Orthorhombic Ca2La2CuAgO8 from first principles

Ca2La2CuAgO8 was derived from BaLaCuO4 (I4mm) by replacing 50% of the Cu by Ag in an ordered pattern, then replacing Ba by Ca.

How was it computed?
We optimised the atoms and lattice with plane-wave r2SCAN in VASP, keeping the symmetry. For comparison we relaxed it with the machine-learned potential MACE-MPA-0.

Computing times, on virtual CPUs of a shared Intel Xeon server
Method | k-points | One run
r2SCAN (VASP) | 6×6×6 | not given
r2SCAN (GPAW) | 6×6×6 | 22 min on 8 CPUs
MACE-MPA-0 | n/a | under 1 s on 1 CPU
PBEsol+DMFT (w2dynamics) | 6×8×8 | not given
One run is the wall time to compute the 14-atom cell from scratch, at fixed geometry with those k-points, plus any analysis of its bands, orbitals and charges, which differs between methods. DMFT's k-points and times are for primitive cells, which can have fewer atoms, and one run covers its bands and all the iterations of its loop.

A machine-learned potential finds that this structure, once disturbed, distorts and gains at least 29 meV per atom. The density of states is a broadened average over interpolated bands, and can be 20% or more from the value at the Fermi level itself.

Where are the atoms?
data_Ca2La2CuAgO8
_symmetry_space_group_name_H-M 'Amm2'
_symmetry_Int_Tables_number 38
_cell_length_a 5.512
_cell_length_b 5.521
_cell_length_c 12.24
_cell_angle_alpha 90
_cell_angle_beta 90
_cell_angle_gamma 90
loop_
_atom_site_label
_atom_site_fract_x
_atom_site_fract_y
_atom_site_fract_z
O1 0 0 0.4691
O2 0.5 0 0.9654
O3 0.5 0 0.3187
O4 0 0 0.8164
O5 0.2407 0.2599 0.1428
Ag1 0.5 0 0.1395
Cu1 0 0 0.6387
Ca1 0 0 0.0041
Ca2 0.5 0 0.5057
La1 0 0 0.2867
La2 0.5 0 0.7831

What does the calculation predict?
Formation energy (eV/atom): r2SCAN gives −2.356, MACE-MPA-0 gives −2.234
Volume per atom (Å³): r2SCAN gives 13.30, MACE-MPA-0 gives 13.64
Density of states within 0.4 eV of E_F (states/eV per atom): r2SCAN gives 0.22

It has no band gap in r2SCAN, and the states at the Fermi level are mainly O p, Cu d and Ag d. The hybrid HSE06 in the program VASP has no result, as it failed a test of convergence. Dynamical mean-field theory (PBEsol+DMFT in w2dynamics; U = 9.4 eV and J = 0.98 eV on Cu d; a static U of 8 eV on O p; no 4f states) describes the paramagnet at 600 K. Such results depend on U and J, and a gap is typically 0.6 eV off. The paramagnet is an insulator, whose states are 20% Cu d just below the gap and 2% just above. It has a gap of about 0.7 eV and no large unscreened d moment.

What is known of its stability?
At 0 K, MACE-MPA-0 finds it unstable, with imaginary vibration at the zone centre (down to 142i cm⁻¹).